Relaxed structures: Zr3Ga2

Films of Zr3Ga2 with (100) faces were cut to different thicknesses. Each has the bulk's composition, and bare surfaces. The in-plane lattice was held at the bulk's, and all atoms relaxed.

The (100) surface of Zr3Ga2 (P4/mbm), 3.7 Å film, relaxed in PBE (GPAW):
5
Lattice="7.3649 0 0 0 3.6976 0 0 0 15.597" pbc="T T F"
Ga 0.795 0 6.694
Zr 5.901 1.849 6.9
Zr 3.682 0 7.799
Zr 1.464 1.849 8.697
Ga 6.57 0 8.903

The (100) surface of Zr3Ga2 (P4/mbm), 7.4 Å film, relaxed in PBE (GPAW):
10
Lattice="7.3649 0 0 0 3.6976 0 0 0 19.2792" pbc="T T F"
Zr 6.061 1.849 6.707
Ga 0.868 0 6.814
Zr 3.725 0 7.781
Ga 6.468 0 8.79
Zr 1.29 1.849 9.082
Zr 4.973 1.849 10.198
Ga 2.786 0 10.489
Zr 0.043 0 11.499
Ga 4.551 0 12.465
Zr 2.378 1.849 12.572

The (100) surface of Zr3Ga2 (P4/mbm), 11.0 Å film, relaxed in PBE (GPAW):
15
Lattice="7.3649 0 0 0 3.6976 0 0 0 22.9614" pbc="T T F"
Zr 5.992 1.849 6.684
Ga 0.804 0 6.805
Zr 3.675 0 7.82
Ga 6.433 0 8.777
Zr 1.275 1.849 9.058
Zr 4.94 1.849 10.169
Ga 2.746 0 10.571
Zr 0 0 11.481
Ga 4.619 0 12.39
Zr 2.425 1.849 12.792
Zr 6.09 1.849 13.904
Ga 0.932 0 14.185
Zr 3.69 0 15.141
Ga 6.561 0 16.156
Zr 1.373 1.849 16.277
